Relaxed structures: Ta3CN2

In Ta3CN2, one Ta atom in 12 was replaced by Ti, Mo or Bi. All runs used one cell of 24 atoms, in which the atoms and the lattice relaxed.

Ti substituting for Ta in Ta3CN2 (R32), 1 in 12, relaxed in r2SCAN:
24
Lattice="2.9697 -5.1419 2.8572 -2.9688 -5.142 -2.8584 5.9379 -0.0009 -2.8572" pbc="T T T"
Ta -0.001 -5.134 -4.281
Ti 2.965 -5.14 -4.287
N 4.455 -9.424 -2.856
N 0.001 -6.853 -2.858
C 2.969 -6.855 -2.866
N 5.936 -6.859 -2.858
C -1.486 -4.286 -2.85
N 1.482 -4.287 -2.86
N 4.459 -4.283 -2.857
C 2.972 -1.716 -2.858
Ta 2.968 -5.141 -1.451
Ta 1.487 -7.714 -1.43
Ta 4.447 -7.717 -1.436
Ta 0.001 -5.133 -1.428
Ta 5.938 -5.142 -1.427
Ta -1.476 -2.578 -1.427
Ta 1.484 -2.572 -1.431
Ta 4.464 -2.576 -1.431
Ta 7.415 -2.577 -1.43
N 2.969 -6.852 -0.003
C 1.49 -4.288 0
N 4.45 -4.287 0.002
N 0.001 -1.72 -0.001
Ta 2.968 -5.142 1.451

Ti substituting for Ta in Ta3CN2 (R32), 1 in 12, relaxed in PBEsol:
24
Lattice="2.9534 -5.1138 2.8453 -2.9527 -5.1142 -2.8468 5.9054 -0.0008 -2.8453" pbc="T T T"
Ta 0.005 -5.108 -4.264
Ti 2.949 -5.113 -4.269
C 2.953 -6.816 -2.853
N 4.432 -9.374 -2.847
N 5.905 -6.822 -2.844
C -1.479 -4.264 -2.84
N 1.475 -4.265 -2.846
N 4.433 -4.261 -2.847
C 2.954 -1.706 -2.846
N 5.906 -1.709 -2.844
Ta 1.478 -7.672 -1.424
Ta 4.426 -7.679 -1.429
Ta -0.004 -5.108 -1.422
Ta 2.953 -5.112 -1.445
Ta 5.905 -5.112 -1.421
Ta -1.471 -2.566 -1.421
Ta 1.474 -2.558 -1.425
Ta 4.439 -2.558 -1.425
Ta 7.375 -2.557 -1.424
N 2.953 -6.815 -0.005
C 1.481 -4.265 0
N 4.425 -4.264 0.004
N 2.954 -1.703 -0.002
Ta 2.952 -5.115 1.444

Mo substituting for Ta in Ta3CN2 (R32), 1 in 12, relaxed in r2SCAN:
24
Lattice="2.9651 -5.1304 2.8664 -2.9625 -5.1312 -2.8705 5.9256 -0.0026 -2.8664" pbc="T T T"
Ta 0.012 -5.127 -4.306
Mo 2.967 -5.135 -4.303
N 4.446 -9.402 -2.871
N 0.001 -6.835 -2.873
C 2.97 -6.836 -2.879
N 5.921 -6.847 -2.867
C -1.484 -4.285 -2.86
N 1.476 -4.28 -2.869
N 4.45 -4.273 -2.876
C 2.966 -1.714 -2.868
N 5.925 -1.72 -2.859
Ta 1.474 -7.692 -1.437
Ta 4.448 -7.711 -1.434
Ta -0.011 -5.126 -1.432
Ta 2.963 -5.131 -1.441
Ta 5.928 -5.143 -1.433
Ta -1.483 -2.582 -1.437
Ta 1.491 -2.562 -1.436
Ta 4.458 -2.557 -1.432
Ta 7.397 -2.56 -1.437
N 2.964 -6.843 -0.005
C 1.484 -4.277 -0.001
N 4.446 -4.276 0.002
Ta 2.963 -5.13 1.438

Mo substituting for Ta in Ta3CN2 (R32), 1 in 12, relaxed in PBEsol:
24
Lattice="2.9495 -5.104 2.8539 -2.9474 -5.105 -2.8578 5.895 -0.0024 -2.8539" pbc="T T T"
Ta 0.012 -5.102 -4.286
Mo 2.95 -5.108 -4.284
N 4.426 -9.355 -2.857
N 0.001 -6.801 -2.862
C 2.954 -6.796 -2.868
N 5.891 -6.812 -2.853
N 1.472 -4.261 -2.857
N 4.423 -4.253 -2.867
C 2.951 -1.705 -2.855
C -1.481 -4.265 -2.846
N 5.894 -1.706 -2.843
Ta 1.466 -7.653 -1.43
Ta 4.425 -7.671 -1.428
Ta -0.011 -5.102 -1.425
Ta 2.948 -5.104 -1.434
Ta 5.896 -5.115 -1.427
Ta -1.476 -2.566 -1.43
Ta 1.481 -2.549 -1.43
Ta 4.433 -2.545 -1.426
Ta 7.362 -2.546 -1.431
N 2.948 -6.808 -0.007
C 1.476 -4.255 -0.001
N 4.423 -4.254 0.004
Ta 2.948 -5.105 1.431

Bi substituting for Ta in Ta3CN2 (R32), 1 in 12, relaxed in r2SCAN:
24
Lattice="3.0278 -5.1865 2.8953 -3.0038 -5.2026 -2.9487 6.0056 -0.0289 -2.8953" pbc="T T T"
Bi 3.04 -5.244 -4.387
N 0.007 -6.917 -2.955
N 6.001 -6.966 -2.925
C 3.013 -1.76 -2.913
C 3.017 -7.126 -2.815
N 1.378 -4.26 -2.776
N 4.639 -4.279 -2.76
Ta 1.471 -7.776 -1.492
Ta 4.518 -7.798 -1.479
Ta 0.029 -5.183 -1.468
Ta 6.025 -5.233 -1.46
Ta -1.483 -2.598 -1.475
Ta 1.522 -2.602 -1.471
Ta 4.519 -2.633 -1.456
Ta 3.013 -5.189 -1.431
C 1.681 -9.44 -0.17
N 7.389 -4.28 -0.155
N 0.002 -1.88 -0.171
N 3.018 -6.908 -0.024
C 1.531 -4.342 -0.018
N 4.496 -4.347 -0.011
Ta 3.005 -5.202 1.396
Ta 6.017 -5.201 1.443
Ta 1.507 -2.621 1.432

Bi substituting for Ta in Ta3CN2 (R32), 1 in 12, relaxed in PBEsol:
24
Lattice="3.0118 -5.1612 2.8816 -2.9884 -5.1761 -2.9323 5.9756 -0.0277 -2.8816" pbc="T T T"
Bi 3.021 -5.214 -4.365
N 0.007 -6.886 -2.94
N 5.974 -6.929 -2.908
C 2.997 -1.75 -2.899
C 3.003 -7.084 -2.807
N 4.619 -4.255 -2.753
N 1.37 -4.24 -2.764
Ta 4.496 -7.765 -1.47
Ta 1.468 -7.74 -1.483
Ta 0.023 -5.159 -1.458
Ta 5.993 -5.204 -1.452
Ta -1.48 -2.587 -1.468
Ta 1.511 -2.589 -1.463
Ta 2.999 -5.164 -1.427
Ta 4.496 -2.615 -1.447
C 1.668 -9.397 -0.159
N 7.352 -4.256 -0.151
N 0.002 -1.873 -0.163
N 3.002 -6.876 -0.026
C 1.523 -4.32 -0.017
N 4.475 -4.324 -0.008
Ta 2.991 -5.177 1.394
Ta 5.992 -5.173 1.436
Ta 1.499 -2.602 1.424
